Relaxed structures: GaSb

The amount of Ag in GaSb was varied, by putting it in place of one Ga atom in cells of 54, 32 and 16 atoms. In each cell the atoms and the lattice relaxed.

GaSb (F-43m), relaxed in optPBE-vdW (VASP):
{"group": "F-43m", "cell": {"a": 6.241}, "sites": [["Ga", "4a", 0, 0, 0], ["Sb", "4c", 0.25, 0.25, 0.25]]}

Ag substituting for Ga in GaSb (F-43m), 3.7% Ag, spin-polarized, relaxed in r2SCAN (our DFT code):
{"group": "F-43m", "cell": {"a": 18.404}, "sites": [["Ag", "4a", 0, 0, 0], ["Ga", "16e", 0.1666, 0.1666, 0.6666], ["Ga", "16e", 0.1666, 0.1666, 0.3334], ["Ga", "24f", 0, 0, 0.333], ["Ga", "48h", 0.0009, 0.1664, 0.1664], ["Sb", "4d", 0.25, 0.25, 0.75], ["Sb", "16e", 0.0833, 0.0833, 0.4167], ["Sb", "16e", 0.084, 0.084, 0.084], ["Sb", "24g", 0.0834, 0.25, 0.25], ["Sb", "48h", 0.0833, 0.0833, 0.7505]]}

Ag substituting for Ga in GaSb (F-43m), 3.7% Ag, spin-polarized, relaxed in PBEsol (our DFT code):
{"group": "F-43m", "cell": {"a": 18.327}, "sites": [["Ag", "4a", 0, 0, 0], ["Ga", "16e", 0.1666, 0.1666, 0.6666], ["Ga", "16e", 0.1666, 0.1666, 0.3334], ["Ga", "24f", 0, 0, 0.3329], ["Ga", "48h", 0.0011, 0.1663, 0.1663], ["Sb", "4d", 0.25, 0.25, 0.75], ["Sb", "16e", 0.0833, 0.0833, 0.4167], ["Sb", "16e", 0.0834, 0.0834, 0.0834], ["Sb", "24g", 0.0834, 0.25, 0.25], ["Sb", "48h", 0.0833, 0.0833, 0.7506]]}

Ag substituting for Ga in GaSb (F-43m), 3.7% Ag, spin-polarized, relaxed in optPBE-vdW (VASP):
{"group": "F-43m", "cell": {"a": 18.74}, "sites": [["Ag", "4a", 0, 0, 0], ["Ga", "16e", 0.1665, 0.1665, 0.3335], ["Ga", "16e", 0.1666, 0.1666, 0.6666], ["Ga", "24f", 0, 0, 0.333], ["Ga", "48h", 0.0008, 0.1664, 0.1664], ["Sb", "4d", 0.25, 0.25, 0.75], ["Sb", "16e", 0.0832, 0.0832, 0.4168], ["Sb", "16e", 0.0837, 0.0837, 0.0837], ["Sb", "24g", 0.0835, 0.25, 0.25], ["Sb", "48h", 0.0833, 0.0833, 0.7504]]}

Ag substituting for Ga in GaSb (F-43m), 3.7% Ag, spin-polarized, relaxed in r2SCAN+D3(BJ) (our DFT code):
{"group": "F-43m", "cell": {"a": 18.305}, "sites": [["Ag", "4a", 0, 0, 0], ["Ga", "16e", 0.1666, 0.1666, 0.6666], ["Ga", "16e", 0.1666, 0.1666, 0.3334], ["Ga", "24f", 0, 0, 0.333], ["Ga", "48h", 0.0009, 0.1664, 0.1664], ["Sb", "4d", 0.25, 0.25, 0.75], ["Sb", "16e", 0.0833, 0.0833, 0.4167], ["Sb", "16e", 0.084, 0.084, 0.084], ["Sb", "24g", 0.0834, 0.25, 0.25], ["Sb", "48h", 0.0833, 0.0833, 0.7505]]}

Ag substituting for Ga in GaSb (F-43m), 6.25% Ag, relaxed in r2SCAN (our DFT code) (doubtful: the k-mesh, or the interpolation on it, may be too coarse):
{"group": "I-43m", "cell": {"a": 12.263}, "sites": [["Ag", "2a", 0, 0, 0], ["Ga", "6b", 0, 0, 0.5], ["Ga", "24g", 0.0024, 0.2501, 0.2501], ["Sb", "8c", 0.1255, 0.1255, 0.1255], ["Sb", "24g", 0.1239, 0.1239, 0.6265]]}

Ag substituting for Ga in GaSb (F-43m), 6.25% Ag, relaxed in PBEsol (our DFT code) (doubtful: the k-mesh, or the interpolation on it, may be too coarse):
{"group": "I-43m", "cell": {"a": 12.208}, "sites": [["Ag", "2a", 0, 0, 0], ["Ga", "6b", 0, 0, 0.5], ["Ga", "24g", 0.0027, 0.2501, 0.2501], ["Sb", "8c", 0.1249, 0.1249, 0.1249], ["Sb", "24g", 0.1239, 0.1239, 0.6267]]}

Ag substituting for Ga in GaSb (F-43m), 6.25% Ag, relaxed in optPBE-vdW (VASP) (doubtful: the k-mesh, or the interpolation on it, may be too coarse):
{"group": "I-43m", "cell": {"a": 12.495}, "sites": [["Ag", "2a", 0, 0, 0], ["Ga", "6b", 0, 0, 0.5], ["Ga", "24g", 0.0024, 0.25, 0.25], ["Sb", "8c", 0.125, 0.125, 0.125], ["Sb", "24g", 0.124, 0.124, 0.6266]]}

Ag substituting for Ga in GaSb (F-43m), 6.25% Ag, relaxed in r2SCAN+D3(BJ) (our DFT code) (doubtful: the k-mesh, or the interpolation on it, may be too coarse):
{"group": "I-43m", "cell": {"a": 12.196}, "sites": [["Ag", "2a", 0, 0, 0], ["Ga", "6b", 0, 0, 0.5], ["Ga", "24g", 0.0024, 0.2501, 0.2501], ["Sb", "8c", 0.1255, 0.1255, 0.1255], ["Sb", "24g", 0.124, 0.124, 0.6265]]}

Ag substituting for Ga in GaSb (F-43m), 6.25% Ag, relaxed in HSE06 (our DFT code):
{"group": "I-43m", "cell": {"a": 12.293}, "sites": [["Ag", "2a", 0, 0, 0], ["Ga", "6b", 0, 0, 0.5], ["Ga", "24g", 0.002, 0.2502, 0.2502], ["Sb", "8c", 0.1263, 0.1263, 0.1263], ["Sb", "24g", 0.124, 0.124, 0.6263]]}

Ag substituting for Ga in GaSb (F-43m), 12.5% Ag, spin-polarized, relaxed in r2SCAN (our DFT code):
{"group": "F-43m", "cell": {"a": 12.284}, "sites": [["Ag", "4a", 0, 0, 0], ["Ga", "4b", 0, 0, 0.5], ["Ga", "24g", 0.0013, 0.25, 0.25], ["Sb", "16e", 0.1252, 0.1252, 0.6252], ["Sb", "16e", 0.1256, 0.1256, 0.1256]]}

Ag substituting for Ga in GaSb (F-43m), 12.5% Ag, spin-polarized, relaxed in PBEsol (our DFT code):
{"group": "F-43m", "cell": {"a": 12.229}, "sites": [["Ag", "4a", 0, 0, 0], ["Ga", "4b", 0, 0, 0.5], ["Ga", "24g", 0.0015, 0.25, 0.25], ["Sb", "16e", 0.125, 0.125, 0.125], ["Sb", "16e", 0.1252, 0.1252, 0.6252]]}

Ag substituting for Ga in GaSb (F-43m), 12.5% Ag, spin-polarized, relaxed in LDA (GPAW):
{"group": "F-43m", "cell": {"a": 12.1}, "sites": [["Ag", "4a", 0, 0, 0], ["Ga", "4b", 0, 0, 0.5], ["Ga", "24g", 0.0016, 0.25, 0.25], ["Sb", "16e", 0.1246, 0.1246, 0.1246], ["Sb", "16e", 0.1252, 0.1252, 0.6252]]}

Ag substituting for Ga in GaSb (F-43m), 12.5% Ag, spin-polarized, relaxed in optPBE-vdW (VASP):
{"group": "F-43m", "cell": {"a": 12.499}, "sites": [["Ag", "4a", 0, 0, 0], ["Ga", "4b", 0, 0, 0.5], ["Ga", "24g", 0.0015, 0.25, 0.25], ["Sb", "16e", 0.1252, 0.1252, 0.1252], ["Sb", "16e", 0.1252, 0.1252, 0.6252]]}

Ag substituting for Ga in GaSb (F-43m), 12.5% Ag, spin-polarized, relaxed in r2SCAN+D3(BJ) (our DFT code):
{"group": "F-43m", "cell": {"a": 12.216}, "sites": [["Ag", "4a", 0, 0, 0], ["Ga", "4b", 0, 0, 0.5], ["Ga", "24g", 0.0012, 0.25, 0.25], ["Sb", "16e", 0.1252, 0.1252, 0.6252], ["Sb", "16e", 0.1256, 0.1256, 0.1256]]}
